Ni6BiSb (Cmmm)

This crystal was built from Ni3Sb (I4/mmm) by replacing 50% of the Sb by Bi in an ordered pattern.

Our DFT code relaxed the cell in r2SCAN, with our DFT code's soft PAW datasets, plane waves to 500 eV, Gaussian smearing of 0.1 eV. A copy was also relaxed with the hybrid HSE06 (our DFT code) and PBEsol (our DFT code).

Computing times, on virtual CPUs of a shared AMD EPYC server
Method | k-points | One run
r2SCAN (our DFT code) | 9×9×7 | 80 s on 1 CPU
r2SCAN (VASP) | 9×9×7 | not given
PBEsol (our DFT code) | 9×9×7 | 55 s on 1 CPU
r2SCAN (our DFT code, second run) | 9×9×7 | 44 s on 1 CPU
HSE06 (our DFT code) | 7×7×6 | 48 s on 6 CPUs
PBEsol+DMFT (w2dynamics) | 8×8×6 | not given
One run is the wall time to compute the 8-atom cell from scratch, at fixed geometry with those k-points, plus any analysis of its bands, orbitals and charges, which differs between methods. DMFT's k-points and times are for primitive cells, which can have fewer atoms, and one run covers its bands and all the iterations of its loop.

The properties listed below are for a state with no moment on Ni. HSE06 tends to make a metal's bands too wide and its moments too large, so a GGA is often nearer to measurement. The density of states is a broadened average over interpolated bands, and can be 20% or more from the value at the Fermi level itself.

Property | r2SCAN | HSE06 | PBEsol
Formation energy (eV/atom) | 0.085 | −0.021 | −0.001
Volume per atom (Å³) | 13.05 | 12.96 | 12.90
Bulk modulus (GPa) | n/a | n/a | 177
Density of states within 0.4 eV of E_F (states/eV per atom) | 0.88 | 0.48 | 0.92
Shear modulus (GPa) | n/a | n/a | 48
Debye temperature from elasticity (K) | n/a | n/a | 300

It has no band gap in r2SCAN, and the states at the Fermi level are mainly Ni d. It has none in HSE06 either. The hybrid HISS in our DFT code has no result, as it relaxes the crystal to another structure. Dynamical mean-field theory (PBEsol+DMFT in w2dynamics; U = 8.5 eV and J = 0.93 eV on Ni d; a static U of 2 eV on Sb p) describes the paramagnet at 600 K. Such results depend on U and J, and some true Mott insulators stay metals. The paramagnet is a Fermi liquid. It has a mass enhancement of 1.5 and no large unscreened d moment.

At 0 K, r2SCAN finds no imaginary vibration at the zone centre. In r2SCAN it is unstable against its elements.

The crystal is orthorhombic (Cmmm). Its primitive cell in JSON:
{"lattice_angstrom": [[-1.8829, 1.8829, 3.6516], [1.8829, -1.8829, 3.6516], [3.7966, 3.7966, 0.0]], "species": ["Ni", "Ni", "Ni", "Ni", "Ni", "Ni", "Bi", "Sb"], "fractional": [[0.0, 0.0, 0.0], [0.5, 0.5, 0.5], [0.5, 0.0, 0.2589], [0.0, 0.5, 0.7411], [0.0, 0.5, 0.2589], [0.5, 0.0, 0.7411], [0.5, 0.5, 0.0], [0.0, 0.0, 0.5]]}